Crystal record: CrIr3Si4 (R3)

CrIr3Si4 was modelled from CrCo3Si4 (R3; itself made from CoSi by substitution) by replacing Co by Ir.

We optimised the atoms and lattice with plane-wave PBEsol, keeping the symmetry. For comparison we relaxed it with the machine-learned potential PET-OMat-S.

Computing times, on virtual CPUs of a shared Intel Xeon (Granite Rapids) server
Method | k-points | One run
PBEsol | 8×8×8 | 3.2 min on 2 CPUs
PET-OMat-S | n/a | 1 s on 1 CPU
One run is the wall time to compute the 8-atom cell from scratch, at fixed geometry with those k-points, plus any analysis of its bands, orbitals and charges, which differs between methods.

The density of states is a broadened average over interpolated bands, and can be 20% or more from the value at the Fermi level itself. The spins were started parallel, and another order may lie lower.

data_CrIr3Si4
_symmetry_space_group_name_H-M 'R3'
_symmetry_Int_Tables_number 146
_cell_length_a 6.691
_cell_length_b 6.691
_cell_length_c 8.087
_cell_angle_alpha 90
_cell_angle_beta 90
_cell_angle_gamma 120
loop_
_atom_site_label
_atom_site_fract_x
_atom_site_fract_y
_atom_site_fract_z
Si1 0.0519 0.4394 0.2842
Si2 0 0 0.154
Cr1 0 0 0.8677
Ir1 0.3261 0.4121 0.0419

Property | PBEsol | PET-OMat-S
Formation energy (eV/atom) | −0.523 | −0.479
Spin moment per atom (μB) | 0.09 | n/a
Volume per atom (Å³) | 13.07 | 13.62
Bulk modulus (GPa) | n/a | 133
Density of states at E_F (states/eV per atom) | 0.64 | n/a

It has no band gap in PBEsol, and the states at the Fermi level are mainly Ir d and Cr d. r2SCAN in a DFT program has no result, as it didn't converge within the allowed steps.

At 0 K, PET-OMat-S finds no imaginary vibration in a supercell of 64 atoms.